Relaxed structures from a DFT study of Si on F's site in CaF2 (Fm-3m)

They can include metastable forms and reference structures, such as a clean host or a free molecule. Learned potentials proposed many of the starting structures, and made any amorphous part.

A periodic cell (Ca20F39Si, charge -3), relaxed in r2SCAN:
60
Lattice="-2.7192 5.4383 8.1575 8.1575 5.4383 2.7192 -8.1575 5.4383 -2.7192" pbc="T T T"
F -4.041 4.069 -1.319
Ca -5.563 5.532 -0.154
Ca -2.522 2.46 -0.023
Ca -2.734 8.101 0.028
Ca -0.169 10.516 0.014
Ca -0.051 5.124 0.303
Si 0.808 1.97 0.743
F 1.48 6.704 1.148
F -4.246 4.175 1.338
F -1.472 6.659 1.335
F -4.131 6.807 1.282
F 4.088 6.806 1.373
F 1.323 9.325 1.383
F -4.099 9.448 1.401
F -6.78 6.85 1.481
F -1.331 9.188 1.514
F -1.7 3.834 1.558
F 0.292 5.155 2.558
Ca -2.791 5.378 2.717
Ca 2.735 5.416 2.745
Ca -2.693 10.78 2.651
Ca -0.007 7.929 2.814
Ca -5.377 8.106 2.813
Ca -0.007 2.95 3.072
F 5.831 5.645 3.055
F -4.186 6.606 3.939
F -1.383 12.246 3.928
F 1.527 6.808 4.047
F 1.309 9.541 3.982
F -1.547 6.737 4.09
F -9.487 9.639 4.102
F -1.369 9.573 4.095
F -3.95 12.072 4.14
F 4.098 6.888 4.216
F -3.986 9.37 4.157
F -6.744 9.51 4.17
F -1.457 4.137 4.313
F 1.507 4.114 4.367
Ca 2.712 8.216 5.36
Ca 0.033 10.903 5.372
Ca -2.721 13.487 5.43
Ca 0.061 5.554 5.473
Ca -5.304 10.76 5.511
F -0.159 7.862 5.742
Ca -2.421 8.225 5.713
F -3.939 6.722 6.472
F -1.143 12.48 6.573
F 1.546 9.689 6.686
F -6.602 12.224 6.744
F 1.687 6.664 6.805
F 4.101 9.371 6.786
F -4.049 9.438 6.877
F -1.253 9.917 6.899
F -3.908 12.092 6.883
F 1.401 12.261 6.881
Ca 0.401 8.183 7.928
Ca 2.745 10.883 8.193
Ca 0.044 13.625 8.162
F 4.008 9.289 9.41
F 1.321 9.547 9.489

A periodic cell (Ca20F39Si, charge -1, atomic moments summing to 0.9 μB), relaxed in r2SCAN:
60
Lattice="-2.7192 5.4383 8.1575 8.1575 5.4383 2.7192 -8.1575 5.4383 -2.7192" pbc="T T T"
Si -6.09 6.861 -1.271
F -2.983 5.662 -0.247
Ca -2.65 2.679 -0.029
Ca -2.879 8.007 -0.017
Ca -0.05 10.849 0.007
Ca -5.124 5.022 0.224
F 1.322 4.267 1.17
F 1.31 6.816 1.334
F -4.138 9.457 1.311
F -1.438 9.506 1.324
F -1.324 4.094 1.361
F 4.072 6.71 1.367
F -1.378 6.88 1.395
F 1.336 9.429 1.374
F -6.983 6.984 1.518
F -3.901 3.803 1.571
F -4.257 6.726 1.582
Ca -0.07 2.784 2.731
Ca 2.678 5.402 2.651
Ca -2.705 5.472 2.694
Ca -5.527 8.203 2.731
Ca -0.025 8.182 2.69
Ca -2.782 10.866 2.672
F 1.301 4.181 4.046
F 4.019 6.713 4.032
F -1.372 6.834 4.034
F -1.374 9.554 4.003
F -1.478 12.289 4.022
F -1.392 4.152 4.097
F -4.092 6.835 4.112
F 1.337 6.83 4.079
F 6.736 6.788 4.076
F 1.362 9.481 4.106
F -9.556 9.578 4.061
F -6.858 9.587 4.076
F -4.151 9.556 4.057
F -4.128 12.207 4.065
Ca -0.053 11.002 5.325
Ca -2.761 8.199 5.356
Ca -2.757 13.662 5.405
Ca -0.025 5.506 5.456
Ca 2.736 8.077 5.474
Ca -5.544 10.87 5.568
F -1.361 6.954 6.647
F -1.478 9.725 6.603
F 1.439 9.701 6.618
F -6.824 9.243 6.745
F -4.068 9.455 6.726
F -4.088 12.376 6.655
F -4.047 6.793 6.785
F 1.36 6.907 6.84
F 4.062 9.55 6.818
F -1.406 12.309 6.753
F 1.325 12.283 6.858
Ca -0.024 8.554 7.78
Ca -2.907 10.967 8.091
Ca -0.074 13.583 8.129
Ca 2.747 10.918 8.159
F 1.379 9.485 9.38
F 4.029 9.528 9.522

A periodic cell (Ca20F39Si, charge +1), relaxed in r2SCAN:
60
Lattice="-2.7192 5.4383 8.1575 8.1575 5.4383 2.7192 -8.1575 5.4383 -2.7192" pbc="T T T"
Si -5.563 7.375 -0.098
Ca -2.643 2.621 -0.023
Ca -5.427 4.693 -0.024
Ca -2.679 8.308 -0.043
F -4.42 6.498 1.066
F 1.245 4.056 1.241
F 1.28 9.357 1.259
F -1.323 9.562 1.349
F -3.999 3.88 1.432
F -1.417 4.135 1.35
F 1.302 6.735 1.365
F -1.554 6.837 1.364
F 4.054 6.787 1.352
F -6.835 6.931 1.429
F -3.967 9.523 1.478
Ca 2.714 5.331 2.711
Ca -2.774 5.417 2.723
Ca -0.094 8.07 2.714
Ca -2.669 10.91 2.738
Ca -0.126 2.888 2.764
Ca -5.484 8.326 2.774
F -4.091 6.872 3.924
F -1.441 4.147 4.103
F 1.243 4.192 4.144
F 4.124 6.725 4.056
F -1.406 6.791 4.125
F 1.365 6.797 4.072
F 6.97 6.837 4.06
F 1.256 9.412 4.123
F -9.512 9.525 4.061
F -1.375 9.52 4.052
F -6.831 9.579 4.114
F -4.078 9.569 4.128
F -4.061 12.239 4.092
F -1.353 12.295 4.064
Ca -2.728 8.192 5.427
Ca -0.028 10.901 5.407
Ca -2.737 13.62 5.439
Ca -0.038 5.504 5.492
Ca 2.726 8.069 5.473
Ca -5.411 10.894 5.452
F -4.047 6.784 6.729
F -6.691 9.39 6.707
F -1.367 9.569 6.734
F 1.384 9.577 6.714
F 1.353 6.829 6.837
F -4.068 9.514 6.815
F 4.046 9.527 6.795
F -1.387 12.235 6.766
F -6.725 12.317 6.794
F -4.09 12.288 6.809
F 1.362 12.27 6.756
F -1.365 6.862 6.936
Ca 0.047 8.319 8.038
Ca -2.774 10.909 8.13
Ca 2.737 10.942 8.082
Ca -0.015 13.513 8.089
Ca -2.705 16.283 8.125
F 1.43 9.617 9.4
F 4.103 9.571 9.486

A periodic cell (Ca20F39Si, charge +3), relaxed in r2SCAN:
60
Lattice="-2.7192 5.4383 8.1575 8.1575 5.4383 2.7192 -8.1575 5.4383 -2.7192" pbc="T T T"
F -4.96 6.643 -1.307
Ca -2.627 2.622 -0.036
Ca -5.4 4.711 0.019
Ca -0.083 5.47 -0.015
Si -5.434 7.645 0.018
Ca -2.5 8.413 0.054
F -6.794 6.635 0.31
F -4.469 6.663 1.115
F 1.259 3.85 1.26
F -1.456 4.199 1.339
F 1.331 9.419 1.282
F 1.311 6.689 1.393
F -1.535 6.87 1.41
F -1.242 9.62 1.408
F -3.99 3.936 1.451
F -3.959 9.502 1.481
Ca -0.276 2.972 2.749
Ca 2.743 5.397 2.725
Ca -2.751 5.449 2.794
Ca -0.046 8.064 2.764
Ca -2.621 10.939 2.755
Ca -5.396 8.419 2.95
F 4.159 6.733 4.038
F -4.09 6.882 3.971
F 1.408 6.711 4.127
F 7.025 6.86 4.051
F 1.296 9.406 4.146
F -9.496 9.507 4.078
F -1.352 9.512 4.059
F -4.008 12.23 4.109
F -1.256 12.323 4.093
F 1.252 3.969 4.191
F -1.455 4.185 4.158
F -1.363 6.799 4.17
F -6.817 9.607 4.175
F -4 9.61 4.164
Ca -5.375 10.86 5.449
Ca -0.084 10.868 5.409
Ca -0.015 5.477 5.524
Ca 2.772 8.063 5.499
Ca -2.704 8.179 5.457
Ca -2.743 13.619 5.458
F 1.33 12.315 6.524
F -4.049 6.776 6.729
F -6.693 9.392 6.746
F -1.399 9.605 6.741
F 1.405 9.642 6.685
F -4.064 9.513 6.821
F 4.055 9.52 6.806
F -1.457 12.227 6.793
F 1.411 6.851 6.937
F -4.3 12.296 6.852
F -1.329 6.855 6.98
Ca 0.051 8.393 7.895
Ca -2.706 5.408 8.081
Ca 2.747 10.923 8.074
Ca -0.026 13.5 8.075
F 1.468 9.432 9.413
F 1.332 12.162 9.438
F 4.13 9.586 9.482

A periodic cell (Ca20F39Si, charge -2, atomic moments summing to 0.4 μB), relaxed in r2SCAN:
60
Lattice="-2.7192 5.4383 8.1575 8.1575 5.4383 2.7192 -8.1575 5.4383 -2.7192" pbc="T T T"
Ca -8.078 5.515 -2.592
Si -6.212 7.125 -0.608
F -3.047 5.682 -0.333
Ca -2.658 2.661 -0.05
Ca -5.142 4.891 -0.013
Ca -2.891 8.005 -0.013
F 1.415 4.383 1.018
F -4.174 9.566 1.227
F -1.33 4.098 1.331
F -1.291 6.854 1.324
F 1.389 6.9 1.316
F 1.441 9.427 1.286
F -1.395 9.503 1.314
F -3.941 3.888 1.547
F -3.991 6.971 1.752
F -8.024 7.912 2.442
Ca -5.703 8.241 2.417
Ca 2.695 5.444 2.551
Ca -2.827 10.779 2.617
Ca -2.674 5.5 2.659
Ca 0.035 8.207 2.651
Ca -0.369 2.808 2.911
F 1.194 4.362 3.86
F 4.024 6.783 3.944
F -4.251 12.008 3.93
F -1.267 6.874 3.997
F -4.128 9.334 3.965
F -6.762 9.638 3.987
F -1.343 9.552 3.96
F -1.697 12.172 4.025
F 6.672 6.797 4.103
F 1.36 6.879 4.098
F 1.41 9.518 4.076
F -9.495 9.595 4.124
F -1.551 4.281 4.163
F -3.86 6.537 4.277
Ca -2.707 8.137 5.327
Ca -0.011 11.012 5.274
Ca -0.017 5.502 5.438
Ca 2.698 8.079 5.476
Ca -5.424 10.787 5.458
Ca -2.661 13.671 5.51
F -1.399 9.616 6.544
F -6.731 9.19 6.574
F -4.087 12.341 6.579
F -1.379 6.861 6.711
F -4.017 9.444 6.699
F 1.347 9.6 6.654
F 1.596 12.169 6.728
F -1.423 12.182 6.817
F -4.033 6.787 6.866
F 1.329 6.852 6.938
F 4.015 9.313 6.868
Ca -0.078 8.374 7.923
Ca 0.056 13.498 7.919
Ca -2.866 10.934 8.054
Ca 2.807 10.799 8.164
F 1.457 9.409 9.36
F 1.397 12.111 9.409
F 4.144 9.536 9.585

A periodic cell (Ca20F39Si, atomic moments summing to 0.5 μB), relaxed in r2SCAN:
60
Lattice="-2.7192 5.4383 8.1575 8.1575 5.4383 2.7192 -8.1575 5.4383 -2.7192" pbc="T T T"
Ca -8.097 5.436 -2.662
Si -5.826 7.36 -0.385
Ca -2.647 2.616 -0.021
Ca -2.816 8.17 0.005
Ca -5.286 4.858 0.102
F 1.232 4.246 1.209
F -1.418 4.146 1.333
F 1.355 6.821 1.337
F -4.039 6.529 1.438
F -1.394 6.832 1.372
F -7.008 6.917 1.379
F 1.396 9.434 1.359
F -4.019 9.539 1.413
F -1.336 9.535 1.36
F -3.942 3.835 1.499
Ca -5.438 8.163 2.621
Ca -0.194 2.893 2.742
Ca 2.693 5.332 2.68
Ca -0.024 8.125 2.704
Ca -2.704 10.879 2.716
Ca -2.711 5.438 2.793
F 4.092 6.713 4.044
F -1.36 9.531 4.046
F 1.239 4.177 4.112
F -4.077 6.834 4.08
F -1.354 6.816 4.113
F 1.371 6.798 4.057
F 6.863 6.821 4.088
F -9.511 9.541 4.11
F -6.796 9.519 4.061
F -4.082 9.518 4.062
F 1.329 9.451 4.13
F -4.094 12.218 4.086
F -1.457 12.3 4.075
F -1.435 4.133 4.166
Ca -2.736 8.181 5.416
Ca -5.432 10.848 5.392
Ca -0.048 10.923 5.389
Ca -0.015 5.477 5.485
Ca 2.73 8.068 5.47
Ca -2.781 13.623 5.489
F -6.799 12.266 6.635
F -1.396 9.601 6.696
F 1.382 9.583 6.705
F -4.031 6.777 6.793
F 1.344 6.821 6.768
F -1.37 6.859 6.844
F -6.689 9.408 6.751
F -4.071 9.511 6.785
F 4.049 9.508 6.835
F 1.362 12.242 6.75
F -4.155 12.256 6.786
F -1.39 12.27 6.772
Ca -0.003 8.343 7.964
Ca 2.747 10.912 8.131
Ca -2.792 10.96 8.114
Ca 0.016 13.547 8.108
F 1.407 9.583 9.389
F 1.366 12.221 9.499
F 4.081 9.538 9.562

A periodic cell (Ca20F39Si, charge +2, atomic moments summing to 0.5 μB), relaxed in r2SCAN:
60
Lattice="-2.7192 5.4383 8.1575 8.1575 5.4383 2.7192 -8.1575 5.4383 -2.7192" pbc="T T T"
F -4.12 6.836 -1.29
Si -5.58 7.315 -0.105
Ca -2.615 2.614 -0.026
Ca -5.388 4.652 0.008
Ca -2.613 8.298 -0.047
F -4.431 6.646 1.064
F 1.269 4.081 1.266
F -1.423 4.152 1.345
F -6.779 6.901 1.323
F 1.294 9.445 1.273
F -1.335 9.566 1.338
F -1.548 6.84 1.377
F 1.294 6.785 1.365
F -4.044 9.429 1.403
F -3.977 3.9 1.455
Ca 2.705 5.412 2.704
Ca -0.094 8.087 2.728
Ca -2.685 10.885 2.717
Ca -0.165 2.931 2.753
Ca -2.748 5.427 2.765
Ca -5.491 8.326 2.855
F -4.1 6.86 3.937
F 4.146 6.719 4.044
F 7.041 6.839 4.045
F -1.378 9.524 4.043
F -1.337 12.295 4.037
F 1.297 4.133 4.126
F -1.422 4.16 4.122
F -1.388 6.8 4.149
F 1.376 6.791 4.088
F 1.273 9.415 4.127
F -9.515 9.515 4.051
F -6.838 9.592 4.134
F -4.073 9.567 4.114
F -4.052 12.218 4.085
Ca -2.725 8.189 5.432
Ca -0.049 10.901 5.396
Ca -2.734 13.604 5.421
Ca -0.019 5.5 5.499
Ca 2.738 8.069 5.497
Ca -5.403 10.883 5.453
F -4.056 6.772 6.713
F -6.686 9.375 6.72
F -1.377 9.579 6.725
F 1.383 9.595 6.711
F 1.336 12.274 6.722
F -4.063 9.512 6.811
F 4.051 9.523 6.799
F -1.403 12.233 6.762
F -4.127 12.28 6.803
F 1.362 6.843 6.876
F -1.354 6.853 6.987
Ca 0.033 8.363 7.998
Ca -2.774 10.915 8.131
Ca 2.715 10.925 8.085
Ca -0.034 13.52 8.085
F 1.395 9.549 9.456
F 4.089 9.553 9.457
F 1.33 12.213 9.491
Ca 5.418 10.82 10.787

A periodic cell (Ca20F39Si, charge +5), relaxed in r2SCAN:
60
Lattice="-2.7192 5.4383 8.1575 8.1575 5.4383 2.7192 -8.1575 5.4383 -2.7192" pbc="T T T"
F -5.142 6.669 -1.401
Si -5.741 7.797 -0.284
Ca -2.575 2.727 -0.084
Ca -5.396 4.81 0.017
Ca -2.532 8.362 0.19
F -6.851 6.655 0.311
F -4.615 7.215 0.845
F -6.396 8.938 0.802
F 1.282 2.876 1.297
F 1.349 9.377 1.337
F -3.91 4.173 1.429
F -1.275 4.176 1.351
F 1.333 6.564 1.433
F -1.494 6.869 1.444
F -4.009 9.675 1.441
F -1.254 9.573 1.462
F 3.505 3.505 1.79
Ca -0.5 2.748 2.768
Ca -2.574 5.438 2.844
Ca 2.883 5.718 2.843
Ca -0.004 8.09 2.819
Ca -2.632 10.913 2.801
Ca -5.306 8.376 2.905
F -3.98 6.901 3.871
F 6.87 6.786 4.029
F -6.794 9.586 3.975
F 4.204 6.971 4.088
F -9.587 9.533 4.125
F -1.303 9.528 4.141
F -3.996 9.592 4.148
F -4.004 12.254 4.13
F -1.26 4.148 4.216
F 1.425 6.651 4.209
F -1.317 6.824 4.212
F 1.38 9.425 4.213
F -1.342 12.252 4.195
Ca -5.373 10.859 5.4
Ca -2.676 8.234 5.466
Ca 2.865 8.172 5.545
Ca -0.06 10.882 5.488
Ca -2.796 13.628 5.534
Ca -0.072 5.525 5.609
F 1.396 12.338 6.508
F -4.021 6.845 6.695
F -6.727 9.418 6.7
F -4.054 9.591 6.787
F 4.196 9.573 6.835
F -1.453 12.27 6.83
F -1.374 6.829 6.944
F 1.459 6.835 6.875
F -1.386 9.64 6.881
F 1.47 9.664 6.857
F -4.371 12.34 6.865
Ca 0.077 8.271 7.698
Ca 2.864 11.058 7.972
Ca -2.868 11.021 8.102
Ca -0.015 13.536 8.053
F 1.398 12.109 9.403
F 3.87 9.627 9.53
Ca 5.373 10.841 10.826

A periodic cell (Ca20F39Si, charge +4, atomic moments summing to 0.6 μB), relaxed in r2SCAN:
60
Lattice="-2.7192 5.4383 8.1575 8.1575 5.4383 2.7192 -8.1575 5.4383 -2.7192" pbc="T T T"
F -4.915 6.826 -1.227
Ca -2.619 2.714 -0.09
Ca -5.399 4.822 -0.008
Si -5.711 7.802 0.001
Ca -2.653 8.416 0.034
F -6.918 6.613 0.066
F -4.849 6.857 1.216
F -6.649 8.69 1.193
F -1.317 4.222 1.324
F 1.324 9.387 1.301
F -3.928 4.075 1.407
F 1.304 6.575 1.393
F -1.612 6.889 1.386
F -1.315 9.567 1.409
F 1.479 3.194 1.523
F -4.089 9.57 1.48
Ca -0.502 2.797 2.735
Ca 2.912 5.589 2.706
Ca -0.048 8.065 2.747
Ca -2.673 5.453 2.83
Ca -2.65 10.889 2.772
Ca -5.288 8.319 3.056
F -3.992 6.844 4.04
F 6.877 6.796 4.014
F 4.204 6.854 4.046
F -6.8 9.606 4.017
F 1.434 6.558 4.138
F 1.342 9.367 4.11
F -9.523 9.545 4.093
F -1.313 9.505 4.116
F -4.001 12.245 4.089
F -1.321 4.175 4.188
F -1.326 6.821 4.189
F -3.948 9.595 4.198
F -1.325 12.246 4.154
Ca -5.366 10.878 5.389
Ca 2.826 8.106 5.462
Ca -2.65 8.2 5.523
Ca -0.072 10.852 5.463
Ca -2.774 13.643 5.489
Ca -0.059 5.545 5.588
F 1.349 12.295 6.586
F -4.026 6.813 6.749
F -6.717 9.498 6.676
F 1.479 9.642 6.656
F 4.126 9.529 6.8
F -4.056 9.575 6.799
F -4.365 12.35 6.813
F -1.453 12.275 6.793
F 1.449 6.848 6.876
F -1.374 9.639 6.925
F -1.318 6.867 7.04
Ca 0.171 8.358 7.845
Ca -0.021 13.553 8.049
Ca 2.781 10.945 8.082
Ca -2.892 11.053 8.071
F 1.363 9.579 9.403
F 1.384 12.295 9.414
F 4.06 9.59 9.505
Ca 5.404 10.826 10.828

A periodic cell (Ca20F39Si, charge +3), relaxed in r2SCAN:
60
Lattice="-2.7192 5.4383 8.1575 8.1575 5.4383 2.7192 -8.1575 5.4383 -2.7192" pbc="T T T"
F -4.276 4.263 -1.386
F -4.075 6.9 -1.286
Ca -2.725 2.746 0.046
Ca -0.091 5.361 -0.013
Ca -2.66 8.236 -0.005
Ca -5.282 5.598 0.273
F 1.636 9.093 1.138
F -6.802 6.914 1.195
F -4.037 4.121 1.348
F -1.341 6.837 1.327
F -1.213 9.618 1.308
F 1.396 3.723 1.435
F -1.381 4.129 1.428
F 1.325 6.484 1.371
F 4.12 6.766 1.407
F -3.98 6.899 1.439
F -4.008 9.529 1.359
Ca -0.032 8.136 2.681
Ca -5.368 8.181 2.683
Ca -2.708 10.923 2.698
Ca 2.753 5.349 2.778
Ca -2.696 5.506 2.757
Ca -0.115 2.886 2.876
F 1.362 9.589 3.889
F -1.386 6.902 4.049
F 1.384 6.871 4.013
F -1.419 9.53 4.007
F -4.068 12.294 4.041
F -4.082 6.849 4.073
F 4.119 6.803 4.061
F 6.944 6.914 4.085
F -4.245 9.609 4.069
F -1.379 12.282 4.053
F -1.391 4.19 4.245
F 1.354 4.165 4.29
F -9.498 9.65 4.322
F -7.242 9.579 4.521
Ca -0.035 5.667 5.319
Ca -0.04 10.829 5.289
Ca 2.747 8.181 5.369
Ca -2.79 8.26 5.395
Ca -2.769 13.605 5.389
Ca -5.315 11.063 5.466
Si -8.375 10.284 5.657
F 1.407 12.192 6.607
F -4.204 6.919 6.704
F 1.354 9.525 6.665
F 4.086 9.536 6.733
F -1.45 12.167 6.668
F 1.381 6.756 6.77
F -1.462 6.894 6.773
F -4.21 9.565 6.802
F -1.376 9.558 6.79
F -4.052 12.308 6.819
Ca -3.009 5.619 7.979
Ca 0.079 8.226 8.06
Ca 2.749 10.852 8.054
Ca -0.019 12.882 8.099
F 1.379 9.574 9.443
F 4.095 9.565 9.431

A periodic cell (Ca20F39Si, atomic moments summing to 0.5 μB), relaxed in r2SCAN:
60
Lattice="-2.7192 5.4383 8.1575 8.1575 5.4383 2.7192 -8.1575 5.4383 -2.7192" pbc="T T T"
Ca -8.09 5.433 -2.665
F -4.054 4.057 -1.303
Si -5.653 7.363 -0.585
Ca -2.673 2.63 0.009
Ca -0.095 5.495 -0.018
Ca -2.78 8.198 0.023
Ca -5.431 4.893 0.255
F 1.222 4.219 1.22
F -1.405 4.09 1.368
F -4.039 6.506 1.439
F -6.962 6.721 1.394
F -1.41 6.803 1.378
F 1.34 6.803 1.355
F 4.078 6.813 1.365
F 1.345 9.431 1.421
F -4.031 9.52 1.421
F -1.346 9.519 1.368
F -3.986 3.825 1.518
Ca -5.455 8.101 2.596
Ca 2.692 5.309 2.68
Ca -0.054 8.081 2.722
Ca -2.715 10.857 2.73
Ca -0.109 2.805 2.757
Ca -2.713 5.387 2.792
F 1.26 4.094 4.125
F 1.368 6.724 4.059
F 4.092 6.695 4.061
F -4.09 6.802 4.069
F -1.374 6.771 4.109
F 6.88 6.793 4.1
F -9.514 9.529 4.127
F -6.811 9.499 4.093
F -4.12 9.491 4.065
F -1.398 9.5 4.054
F -4.101 12.184 4.113
F -1.448 12.271 4.09
F -1.408 4.076 4.152
F 1.238 9.328 4.198
Ca -2.776 8.156 5.402
Ca -5.459 10.819 5.417
Ca -0.082 10.916 5.417
Ca -0.017 5.432 5.475
Ca 2.731 8.017 5.485
Ca -2.777 13.601 5.497
F -6.777 12.387 6.595
F -1.46 9.605 6.684
F 1.407 9.601 6.695
F -4.049 6.779 6.812
F 1.327 6.799 6.765
F -1.384 6.854 6.794
F -4.115 9.494 6.796
F -4.168 12.237 6.805
F -1.406 12.266 6.811
F 1.333 12.252 6.786
F 4.054 9.479 6.853
Ca -0.027 8.375 7.859
Ca 2.744 10.918 8.14
Ca 0 13.566 8.162
F 1.401 9.61 9.373
F 4.087 9.533 9.567

A periodic cell (Ca20F39Si, atomic moments summing to 0.6 μB), relaxed in r2SCAN:
60
Lattice="-2.7192 5.4383 8.1575 8.1575 5.4383 2.7192 -8.1575 5.4383 -2.7192" pbc="T T T"
Si -6.067 5.694 -2.021
F -4.023 4.074 -1.105
Ca -0.01 5.478 0.023
Ca -2.695 2.735 0.063
Ca -2.713 8.2 0.052
Ca -5.244 5.414 0.465
F 1.343 4.045 1.367
F -1.323 4.104 1.405
F 4.012 4.211 1.357
F -6.767 6.837 1.402
F -1.344 6.827 1.404
F 1.343 6.84 1.379
F 4.031 6.871 1.371
F -1.367 9.543 1.373
F 1.32 9.526 1.41
F -4.086 9.558 1.365
F -3.967 6.87 1.5
F -3.947 4.006 1.573
Ca 0.023 2.718 2.743
Ca 2.679 5.483 2.742
Ca -5.431 8.231 2.74
Ca -2.743 10.903 2.74
Ca -2.64 5.45 2.836
Ca -0.02 8.154 2.781
F -9.744 9.479 4.039
F -1.333 4.062 4.124
F 1.341 4.114 4.099
F -4.094 6.842 4.09
F -1.36 6.832 4.117
F 1.337 6.811 4.123
F 4.075 6.801 4.094
F 6.798 6.816 4.083
F -6.769 9.494 4.07
F 1.365 9.506 4.13
F -4.113 9.591 4.089
F -1.366 9.559 4.073
F -4.116 12.223 4.103
F -1.374 12.252 4.066
Ca -2.777 8.266 5.412
Ca -0.03 10.935 5.436
Ca -2.78 13.559 5.421
Ca 2.724 8.135 5.488
Ca -5.565 10.912 5.52
Ca -0.06 5.466 5.585
F -4.206 6.887 6.72
F -1.465 7.001 6.696
F 1.361 6.894 6.795
F -4.092 9.559 6.829
F -1.372 9.63 6.791
F 1.36 9.593 6.754
F 4.062 9.556 6.848
F -4.072 12.24 6.843
F -1.357 12.281 6.808
F 1.331 12.289 6.782
F -6.689 12.473 6.831
Ca 0.03 8.321 8.101
Ca 2.637 10.944 8.116
Ca -0.006 13.658 8.152
F 3.893 9.478 9.43
Ca 5.074 10.884 10.68

A periodic cell (Ca20F39Si, charge -1, atomic moments summing to 0.9 μB), relaxed in r2SCAN:
60
Lattice="-2.7192 5.4383 8.1575 8.1575 5.4383 2.7192 -8.1575 5.4383 -2.7192" pbc="T T T"
Si -6.61 6.982 -0.638
Ca -2.587 2.609 -0.05
Ca -5.031 5.025 -0.024
Ca -2.71 8.108 -0.031
F 1.504 4.274 1.136
F -1.334 6.828 1.332
F 1.411 6.856 1.324
F 1.536 9.421 1.311
F -4.098 9.457 1.28
F -1.32 9.506 1.308
F -1.331 4.171 1.353
F -4.089 6.695 1.388
F -3.846 3.889 1.451
F -7.927 7.912 2.437
Ca -5.603 8.158 2.522
Ca 2.755 5.446 2.614
Ca -2.743 10.812 2.641
Ca -2.706 5.53 2.734
Ca 0.092 8.209 2.672
Ca -0.406 2.96 3.004
F 1.299 4.33 3.917
F 4.087 6.739 4.011
F -1.272 6.878 4.013
F -4.044 9.451 3.986
F -6.695 9.589 4.028
F -1.28 9.554 3.989
F -4.101 12.199 4.036
F -1.602 12.185 4.033
F -4.019 6.801 4.076
F 6.76 6.788 4.09
F 1.405 6.893 4.07
F -9.471 9.547 4.129
F 1.509 9.577 4.077
F -1.565 4.337 4.26
Ca 0.029 11.006 5.318
Ca 2.763 8.126 5.446
Ca -2.661 8.171 5.36
Ca -5.323 10.824 5.376
Ca 0.048 5.481 5.459
Ca -10.788 10.882 5.458
Ca -2.677 13.598 5.503
F -1.313 9.566 6.632
F -1.326 6.834 6.721
F -6.588 9.288 6.653
F 1.405 9.556 6.7
F -3.979 6.755 6.769
F 1.4 6.817 6.821
F -3.984 9.486 6.78
F 4.089 9.469 6.795
F -6.538 12.004 6.849
F 1.546 12.132 6.783
F -3.997 12.228 6.761
F -1.351 12.188 6.819
Ca 0.038 8.264 8.004
Ca 0.102 13.531 7.978
Ca 2.814 10.83 8.132
Ca -2.682 10.898 8.124
F 1.459 9.436 9.441
F 4.134 9.497 9.538
F 1.439 12.157 9.461

A periodic cell (Ca20F39Si, charge -3), relaxed in r2SCAN:
60
Lattice="-2.7192 5.4383 8.1575 8.1575 5.4383 2.7192 -8.1575 5.4383 -2.7192" pbc="T T T"
Si -7.388 6.051 -0.932
Ca -2.67 2.602 -0.045
Ca -5.048 5.233 0.023
Ca -2.811 8.172 0.019
F -1.756 6.388 0.963
F -1.288 3.871 1.347
F 1.071 6.91 1.318
F 3.967 4.042 1.414
F 1.398 4.245 1.42
F -4.308 6.849 1.411
F -4.143 9.549 1.364
F -3.81 4.037 1.49
F -1.528 8.889 1.65
F -7.602 7.765 2.26
Ca -2.418 10.825 2.444
F 2.577 8.457 2.466
Ca -2.698 5.556 2.739
Ca 2.785 5.673 2.764
Ca -5.461 8.301 2.77
Ca 0.328 8.536 2.837
Ca 0.049 2.966 2.908
F 5.808 5.641 2.854
F -1.21 6.941 3.885
F -3.942 6.998 3.947
F -1.596 12.342 3.926
F -9.485 9.504 4.028
F -3.965 9.7 3.995
F -1.409 4.285 4.139
F 1.458 4.414 4.065
F -6.765 9.627 4.116
F -4.159 12.418 4.144
F 4.157 6.882 4.244
F 1.394 6.973 4.228
F -1.205 9.67 4.176
F 1.637 9.839 4.441
Ca -2.628 8.324 5.288
Ca 0.067 5.535 5.439
Ca -5.318 10.96 5.393
Ca -2.651 13.575 5.4
Ca 2.782 8.255 5.52
Ca 0.059 11.079 5.452
F -4.108 6.989 6.436
F -1.385 6.874 6.543
F -6.474 9.501 6.672
F -3.963 9.532 6.747
F -3.917 12.204 6.707
F -1.302 9.554 6.824
F 4.092 9.7 6.845
F -6.657 12.214 6.797
F 1.322 6.84 6.867
F 1.326 9.493 6.943
F 1.548 12.232 6.93
F -1.283 12.276 6.863
Ca -2.887 5.485 7.592
Ca -2.72 10.845 8.141
Ca 0.019 13.697 8.243
Ca -0.139 8.051 8.281
Ca 2.626 10.807 8.264
F 4.003 9.298 9.386
F 1.31 12.223 9.43
